Relaxed structures: NaCdP

In NaCdP, one Cd atom in 8 was replaced by Li or In. All runs used one cell of 24 atoms, in which the atoms and the lattice relaxed.

Li substituting for Cd in NaCdP (P63mc), 1 in 8, spin-polarized, relaxed in PBEsol (VASP):
{"group": "P3m1", "cell": {"a": 8.582, "c": 9.325}, "sites": [["Cd", "1a", 0, 0, 0.4554], ["Cd", "3d", 0.0003, 0.5001, 0.4602], ["Cd", "3d", 0.5033, 0.0066, 0.9477], ["Li", "1a", 0, 0, 0.9672], ["Na", "1b", "1/3", "2/3", 0.2248], ["Na", "1c", "2/3", "1/3", 0.7366], ["Na", "3d", 0.1595, 0.3191, 0.7375], ["Na", "3d", 0.3367, 0.1684, 0.2253], ["P", "1b", "1/3", "2/3", 0.9196], ["P", "1c", "2/3", "1/3", 0.4241], ["P", "3d", 0.1668, 0.3336, 0.4233], ["P", "3d", 0.324, 0.162, 0.9213]]}

In substituting for Cd in NaCdP (P63mc), 1 in 8, spin-polarized, relaxed in PBEsol (VASP):
{"group": "P3m1", "cell": {"a": 8.644, "c": 9.287}, "sites": [["Cd", "1a", 0, 0, 0.4371], ["Cd", "3d", 0.0011, 0.5006, 0.456], ["Cd", "3d", 0.0012, 0.5006, 0.9536], ["In", "1a", 0, 0, 0.006], ["Na", "1b", "1/3", "2/3", 0.2307], ["Na", "1c", "2/3", "1/3", 0.7271], ["Na", "3d", 0.1618, 0.3236, 0.7284], ["Na", "3d", 0.3414, 0.1707, 0.2336], ["P", "1b", "1/3", "2/3", 0.9185], ["P", "1c", "2/3", "1/3", 0.4213], ["P", "3d", 0.1674, 0.3348, 0.4199], ["P", "3d", 0.3303, 0.1651, 0.9195]]}
